Computed properties of TaNb2Al9 (Fmmm)

The starting structure is that of NbAl3 (I4/mmm), with 1/3 of the Nb replaced by Ta in one ordered arrangement.

Our DFT code relaxed the cell in r2SCAN, with our DFT code's soft PAW datasets, plane waves to 500 eV, Gaussian smearing of 0.1 eV. A copy was also relaxed with PBEsol (our DFT code), the machine-learned potential PET-MAD-S 1.6 and WC (GPAW).

Computing times, on virtual CPUs of a shared AMD EPYC server
Method | k-points | One run
r2SCAN (our DFT code) | 6×6×6 | 48 s on 1 CPU
PBEsol (our DFT code) | 6×6×6 | 35 s on 1 CPU
WC (GPAW) | 6×6×6 | not given
OFR2 (VASP) | 6×6×6 | not given
r2SCAN+SOC (our DFT code) | 6×6×6 | 51 s on 2 CPUs
HSE06 (our DFT code) | 6×6×6 | 45 s on 4 CPUs
PET-MAD-S 1.6 | n/a | under 1 s on 1 CPU
One run is the wall time to compute the 12-atom cell from scratch, at fixed geometry with those k-points, plus any analysis of its bands, orbitals and charges, which differs between methods.

The density of states is a broadened average over interpolated bands, and can be 20% or more from the value at the Fermi level itself.

Property | r2SCAN | PBEsol | PET-MAD-S 1.6 | WC
Formation energy (eV/atom) | −0.449 | −0.396 | −0.438 | −0.394
Volume per atom (Å³) | 15.72 | 15.63 | 15.71 | 15.70
Bulk modulus (GPa) | n/a | 136 | 124 | n/a
Density of states within 0.4 eV of E_F (states/eV per atom) | 0.15 | 0.17 | n/a | 0.17
Shear modulus (GPa) | n/a | 111 | 99 | n/a
Debye temperature from elasticity (K) | n/a | 594 | 562 | n/a
Highest phonon at Γ (cm⁻¹) | n/a | 381 | 374 | n/a

It has no band gap in r2SCAN, and the states at the Fermi level are mainly Nb d and Ta d. It has none in HSE06 either.

At 0 K, r2SCAN finds no imaginary vibration in a supercell of 96 atoms.

Orthorhombic, Fmmm (No. 69), with a = 5.423 Å, b = 8.552 Å, c = 16.268 Å
Al 8i (0, 0, 0.3332), 16j (1/4, 1/4, 0.0832), 4a (0, 0, 0), 8f (1/4, 1/4, 1/4)
Nb 8i (0, 0, 0.1668)
Ta 4b (0, 0, 1/2)